Monoclinic ZrTi2SnS8 from first principles

This crystal was built from ZrMo2SnS8 (P2; itself made from SnS2 by substitution) by replacing Mo by Ti.

How was it computed?
The geometry is from rev-vdW-DF2 (VASP, 450 eV cutoff) under symmetry constraints. Single-point runs followed with the hybrid HSEsol (VASP).

Computing times, on virtual CPUs of a shared server
Method | k-points | One run
rev-vdW-DF2 (VASP) | 6×5×6 | 2.4 min on 6 CPUs
HSEsol (VASP) | 3×3×3 | 5.7 min on 16 CPUs
One run is the wall time to compute the 12-atom cell from scratch, at fixed geometry with those k-points, plus any analysis of its bands, orbitals and charges, which differs between methods.

The HSEsol k-mesh misses a band edge, which was reached by a step of 0.26 eV along the rev-vdW-DF2 bands. The formation energy's elemental references include the S8 molecule.

Where are the atoms?
The crystal is monoclinic, P2 (No. 3), with a = 5.745 Å, b = 7.134 Å, c = 6.116 Å, β = 90.4°. Its sites are S 2e (0.249, 0.011, 0.178), 2e (0.256, 0.761, 0.657), 2e (0.254, 0.483, 0.160), 2e (0.247, 0.239, 0.675); Zr 1b (0, 0.503, 1/2); Ti 1b (0, 0.015, 1/2), 1a (0, 0.242, 0); Sn 1a (0, 0.750, 0). Zr has 6 S at 2.54 to 2.59 Å; Ti has 6 S at 2.39 to 2.52 Å; Sn has 6 S at 2.57 to 2.59 Å.

What does the calculation predict?
Band gap (eV): rev-vdW-DF2 gives 0.00, HSEsol gives 0.68
Formation energy (eV/atom): rev-vdW-DF2 gives −1.232
Volume per atom (Å³): rev-vdW-DF2 gives 20.88

It has no band gap in rev-vdW-DF2.